TaTiMn4 (F-43m)

This crystal was built from HfTiMn4 (F-43m) by replacing Hf by Ta.

We optimised the atoms and lattice with plane-wave PBEsol in our DFT code, keeping the symmetry. We then ran all-electron LDA (FLEUR) on the result. For comparison we relaxed it with the machine-learned potential PET-OMat-S.

Computing times, on virtual CPUs of a shared AMD EPYC server
Method | k-points | One run
PBEsol (our DFT code) | 10×10×10 | 44 s on 1 CPU
LDA (FLEUR) | 10×10×10 | not given
r2SCAN (our DFT code) | 10×10×10 | 33 s on 1 CPU
mBEEF (VASP) | 10×10×10 | not given
PET-OMat-S | n/a | under 1 s on 1 CPU
PBEsol+DMFT (w2dynamics) | 16×16×16 | not given
One run is the wall time to compute the 6-atom cell from scratch, at fixed geometry with those k-points, plus any analysis of its bands, orbitals and charges, which differs between methods. DMFT's k-points and times are for primitive cells, which can have fewer atoms, and one run covers its bands and all the iterations of its loop.

The formation energy's elemental references include antiferromagnetic fcc Mn. The density of states is a broadened average over interpolated bands, and can be 20% or more from the value at the Fermi level itself. The spins were started parallel, and another order may lie lower.

The crystal is cubic (F-43m). Its primitive cell in POSCAR format:
TaTiMn4
1.0
0 3.3442 3.3442
3.3442 0 3.3442
3.3442 3.3442 0
Ti Mn Ta
1 4 1
Direct
0.75 0.75 0.75
0.3753 0.8742 0.3753
0.3753 0.3753 0.8742
0.3753 0.3753 0.3753
0.8742 0.3753 0.3753
0 0 0

Property | Method and value
Formation energy (eV/atom) | PBEsol gives −0.287, PET-OMat-S gives −0.280
Spin moment per atom (μB) | PBEsol gives 0.32, LDA gives 0.00
Volume per atom (Å³) | PBEsol gives 12.47, PET-OMat-S gives 12.88
Bulk modulus (GPa) | PBEsol gives 225, PET-OMat-S gives 187
Density of states at E_F (states/eV per atom) | PBEsol gives 1.44, LDA gives 1.68
Shear modulus (GPa) | PBEsol gives 73, PET-OMat-S gives 56

It has no band gap in PBEsol, and the states at the Fermi level are mainly Mn d. The hybrid HSE06 in our DFT code has no result, as its electronic state failed the program's own checks. The hybrid HISS in our DFT code has no result, as its electronic state failed the program's own checks. Dynamical mean-field theory (PBEsol+DMFT in w2dynamics; U = 6 eV and J = 0.76 eV on Mn d; U = 3.7 eV and J = 0.57 eV on Ti d) describes the paramagnet at 600 K. Such results depend on U and J. The paramagnet is a Fermi liquid. It has a mass enhancement of 1.6 and no large unscreened d moment.

At 0 K, PBEsol finds no imaginary vibration at the zone centre.